Computed properties of YZn3C2 (P6/mmm)

This crystal was built from LaZn3C2 (P6/mmm; itself made from LaRu3Si2 by substitution) by replacing La by Y.

How was it computed?
VASP relaxed the cell in PBE, with PBE PAW potentials (C, Zn, Y_sv), a 520 eV cutoff, Gaussian smearing of 0.1 eV. A copy was also relaxed with the machine-learned potential PET-OMat-S and r2SCAN+rVV10 (our DFT code).

Computing times, on virtual CPUs of a shared Intel Xeon (Granite Rapids) server
Method | k-points | One run
PBE (VASP) | 8×8×11 | not given
r2SCAN+rVV10 (our DFT code) | 8×8×11 | 1.8 min on 1 CPU
PET-OMat-S | n/a | 3 s on 1 CPU
One run is the wall time to compute the 6-atom cell from scratch, at fixed geometry with those k-points, plus any analysis of its bands, orbitals and charges, which differs between methods.

A machine-learned potential finds that this structure, once disturbed, distorts and gains at least 323 meV per atom. The density of states is a broadened average over interpolated bands, and can be 20% or more from the value at the Fermi level itself. The formation energy's elemental references include diamond-cubic C.

Where are the atoms?
The crystal is hexagonal (P6/mmm). Its primitive cell in fractional coordinates:
a, b, c = 5.241, 5.241, 3.332 Å; α, β, γ = 90°, 90°, 120°
C 0.3333 0.6667 0
C 0.6667 0.3333 0
Zn 0 0.5 0.5
Zn 0.5 0.5 0.5
Zn 0.5 0 0.5
Y 0 0 0

What is known of its stability?
At 0 K, local-orbital WC in the program SIESTA finds it unstable, with imaginary vibration at the zone centre (down to 199i cm⁻¹). In PBE it is unstable against its elements.

What does the calculation predict?
Property | Method and value
Formation energy (eV/atom) | PBE gives 0.625, PET-OMat-S gives 0.627, r2SCAN+rVV10 gives 0.558
Volume per atom (Å³) | PBE gives 13.21, PET-OMat-S gives 13.18, r2SCAN+rVV10 gives 12.75
Bulk modulus (GPa) | PET-OMat-S gives 120
Density of states at E_F (states/eV per atom) | PBE gives 0.42, r2SCAN+rVV10 gives 0.39
Highest phonon at Γ (cm⁻¹) | PET-OMat-S gives 341

It has no band gap in PBE.